ScBiSb2Te6 (Pm)

ScBiSb2Te6 was built from BiSbTe3 (R3m; itself made from Sb2Te3 by substitution) by replacing 50% of the Bi by Sc in an ordered pattern.

The geometry is from PBE+D3(BJ) (VASP, 450 eV cutoff) under symmetry constraints. Values from the machine-learned potential PET-OMAD-S+D3(BJ) follow a separate relaxation.

Computing times, on virtual CPUs of a shared server
Method | k-points | One run
PBE+D3(BJ) (VASP) | 7×4×3 | 2.7 min on 2 CPUs
PET-OMAD-S+D3(BJ) | n/a | under 1 s on 1 CPU
One run is the wall time to compute the 10-atom cell from scratch, at fixed geometry with those k-points, plus any analysis of its bands, orbitals and charges, which differs between methods.

Spin-orbit coupling is left out of the properties listed below, though the crystal holds Bi and Te.

The crystal is monoclinic (Pm). Its primitive cell in POSCAR format:
ScBiSb2Te6
1.0
4.2359 0 0
0 -7.4092 0.0162
0 2.4924 -10.0229
Sb Te Sc Bi
2 6 1 1
Direct
0 0.3936 0.1952
0.5 0.9011 0.1988
0 0.7877 0.3638
0.5 0.2874 0.3676
0.5 0.737 0.6342
0 0.1937 0.6462
0 0.0089 0.9895
0.5 0.4856 0.9966
0.5 0.1098 0.8149
0 0.5952 0.7931

Sc has 6 Te at 2.90 to 2.99 Å; Bi has 6 Te at 2.99 to 3.24 Å; Sb has 6 Te at 2.97 to 3.27 Å.

At 0 K, PET-OMAD-S+D3(BJ) finds no imaginary vibration in a supercell of 80 atoms.

Property | Method and value
Band gap (eV) | PBE+D3(BJ) gives 0.49
Formation energy (eV/atom) | PBE+D3(BJ) gives −0.409, PET-OMAD-S+D3(BJ) gives −0.396
Volume per atom (Å³) | PBE+D3(BJ) gives 31.44, PET-OMAD-S+D3(BJ) gives 29.54
Bulk modulus (GPa) | PET-OMAD-S+D3(BJ) gives 44

In PBE+D3(BJ) the valence edge is mainly Te p; the conduction edge is mainly Bi p, Sc d and Sb p.